Rh4Au (I4/m)

Rh4Au was built from Pt4Au (I4/m) by replacing Pt by Rh.

Method
r2SCAN: meta-GGA DFT, gave the structure
HISS: hybrid DFT, relaxed for itself
PBEsol: plane-wave DFT, relaxed for itself
PET-OMat-S: machine-learned potential, relaxed for itself

Computing times, on virtual CPUs of a shared AMD EPYC server
Method | k-points | One run
r2SCAN | 11×11×11 | 75 s on 1 CPU
PBEsol | 11×11×11 | 46 s on 1 CPU
r2SCAN+rVV10 | 11×11×11 | 50 s on 1 CPU
HISS | 9×9×9 | 56 s on 8 CPUs
PET-OMat-S | n/a | under 1 s on 1 CPU
PBEsol+DMFT (w2dynamics) | 10×10×10 | not given
One run is the wall time to compute the 5-atom cell from scratch, at fixed geometry with those k-points, plus any analysis of its bands, orbitals and charges, which differs between methods. DMFT's k-points and times are for primitive cells, which can have fewer atoms, and one run covers its bands and all the iterations of its loop.

HISS tends to make a metal's bands too wide and its moments too large, so a GGA is often nearer to measurement. HISS is a doubly range-separated hybrid on PBE, with exact exchange only at middle range. The density of states is a broadened average over interpolated bands, and can be 20% or more from the value at the Fermi level itself.

Structure
The crystal is tetragonal (I4/m). Its primitive cell in fractional coordinates:
a, b, c = 4.738, 4.738, 4.738 Å; α, β, γ = 99.53°, 99.53°, 131.97°
Rh 0.1931 0.4024 0.5955
Rh 0.8069 0.5976 0.4045
Rh 0.5976 0.1931 0.7907
Rh 0.4024 0.8069 0.2093
Au 0 0 0

Properties
Property | r2SCAN | HISS | PBEsol | PET-OMat-S
Formation energy (eV/atom) | 0.122 | n/a | 0.120 | 0.115
Volume per atom (Å³) | 14.44 | 14.19 | 14.17 | 14.79
Bulk modulus (GPa) | 247 | n/a | 264 | 216
Density of states at E_F (states/eV per atom) | 1.33 | 0.69 | 1.39 | n/a
Shear modulus (GPa) | 115 | n/a | 126 | 103
Debye temperature from elasticity (K) | 391 | n/a | 408 | 371
Highest phonon at Γ (cm⁻¹) | n/a | n/a | 213 | 194

It has no band gap in r2SCAN, and the states at the Fermi level are mainly Rh d. It has none in HISS either. Dynamical mean-field theory (PBEsol+DMFT in w2dynamics; U = 4.5 eV and J = 0.67 eV on Rh d) describes the paramagnet at 600 K. Such results depend on U and J. The paramagnet is a Fermi liquid. It has a mass enhancement of 1.3 and no large unscreened d moment.

Stability
At 0 K, PBEsol finds no imaginary vibration at the zone centre. In r2SCAN it is unstable against its elements.